Crystal record: Sc2MgCdIn2O8 (Pm)

Sc2MgCdIn2O8 was modelled from ScCdGaO4 (R3m; itself made from InGaZnO4 by substitution) by replacing 50% of the Cd by Mg in an ordered pattern, then replacing Ga by In.

The geometry is from PBEsol (VASP, 520 eV cutoff) under symmetry constraints. Single-point runs followed with the hybrid HSE03 (VASP). Values from the machine-learned potential MACE-MPA-0 follow a separate relaxation.

Computing times, on virtual CPUs of a shared server
Method | k-points | One run
PBEsol (VASP) | 8×5×3 | not given
r2SCAN (GPAW) | 8×5×3 | 43 min on 8 CPUs
HSE03 (VASP) | 5×3×2 | not given
MACE-MPA-0 | n/a | under 1 s on 1 CPU
One run is the wall time to compute the 14-atom cell from scratch, at fixed geometry with those k-points, plus any analysis of its bands, orbitals and charges, which differs between methods.

The crystal is monoclinic (Pm). Its primitive cell in POSCAR format:
Sc2MgCdIn2O8
1.0
-1.713 -2.9669 0
-5.2502 3.0312 -0.0042
1.7448 -1.0074 -8.8497
O Sc In Mg Cd
8 2 2 1 1
Direct
0 0.6994 0.1056
0.5 0.1865 0.0849
0 0.3146 0.8858
0.5 0.7751 0.8881
0 0.9048 0.6976
0.5 0.3825 0.6143
0 0.0982 0.4074
0.5 0.6612 0.3995
0 0.9856 0.9741
0.5 0.5034 0.9982
0 0.2192 0.6475
0.5 0.7215 0.6418
0 0.7742 0.325
0.5 0.2739 0.3301

Mg has 4 O at 1.94 to 2.02 Å; Cd has 5 O at 2.17 to 2.52 Å; In has 5 O at 2.02 to 2.19 Å.

At 0 K, MACE-MPA-0 finds no imaginary vibration in a supercell of 28 atoms.

Property | Method and value
Band gap (eV) | PBEsol gives 1.64, HSE03 gives 2.80
Formation energy (eV/atom) | PBEsol gives −2.328, MACE-MPA-0 gives −2.393
Volume per atom (Å³) | PBEsol gives 13.13, MACE-MPA-0 gives 13.77
Bulk modulus (GPa) | MACE-MPA-0 gives 117
Harmonic-mean electron mass (m_e) | PBEsol gives 0.346

In PBEsol the gap is indirect; the valence edge is mainly O p; the conduction edge is mainly O p, O s and In s.